Relaxed structures: LiInF4

In LiInF4, every In atom was replaced by Al or Ga. Each began in the structure of LiInF4, and the atoms and the lattice relaxed within its symmetry.

LiInF4 (R-3m), unstable to distortion according to a learned potential, relaxed in PBE (VASP):
{"group": "R-3m", "cell": {"a": 3.849, "c": 17.057}, "sites": [["F", "6c", 0, 0, 0.1199], ["F", "6c", 0, 0, 0.3678], ["In", "3a", 0, 0, 0], ["Li", "3b", 0, 0, 0.5]]}

LiInF4 (R-3m), unstable to distortion according to a learned potential, relaxed in PBE+D3(BJ) (SIESTA):
{"group": "R-3m", "cell": {"a": 3.833, "c": 16.686}, "sites": [["F", "6c", 0, 0, 0.1227], ["F", "6c", 0, 0, 0.3697], ["In", "3a", 0, 0, 0], ["Li", "3b", 0, 0, 0.5]]}

LiAlF4 (R-3m), unstable to distortion according to a learned potential, relaxed in PBE (VASP):
{"group": "R-3m", "cell": {"a": 3.586, "c": 15.937}, "sites": [["Al", "3a", 0, 0, 0], ["F", "6c", 0, 0, 0.1108], ["F", "6c", 0, 0, 0.3599], ["Li", "3b", 0, 0, 0.5]]}

LiAlF4 (R-3m), unstable to distortion according to a learned potential, relaxed in PBE+D3(BJ) (SIESTA):
{"group": "R-3m", "cell": {"a": 3.56, "c": 15.838}, "sites": [["Al", "3a", 0, 0, 0], ["F", "6c", 0, 0, 0.112], ["F", "6c", 0, 0, 0.3608], ["Li", "3b", 0, 0, 0.5]]}

LiGaF4 (R-3m), unstable to distortion according to a learned potential, relaxed in PBE+D3(BJ) (SIESTA):
{"group": "R-3m", "cell": {"a": 3.669, "c": 15.894}, "sites": [["F", "6c", 0, 0, 0.1166], ["F", "6c", 0, 0, 0.365], ["Ga", "3a", 0, 0, 0], ["Li", "3b", 0, 0, 0.5]]}

LiGaF4 (R-3m), held on the lattice of LiInF4, relaxed in PBE (VASP):
{"group": "R-3m", "cell": {"a": 3.849, "c": 17.056}, "sites": [["F", "6c", 0, 0, 0.1088], ["F", "6c", 0, 0, 0.3605], ["Ga", "3a", 0, 0, 0], ["Li", "3b", 0, 0, 0.5]]}

LiGaF4 (R-3m), held on the lattice of LiInF4, relaxed in PBE+D3(BJ) (SIESTA):
{"group": "R-3m", "cell": {"a": 3.833, "c": 16.687}, "sites": [["F", "6c", 0, 0, 0.1115], ["F", "6c", 0, 0, 0.3623], ["Ga", "3a", 0, 0, 0], ["Li", "3b", 0, 0, 0.5]]}
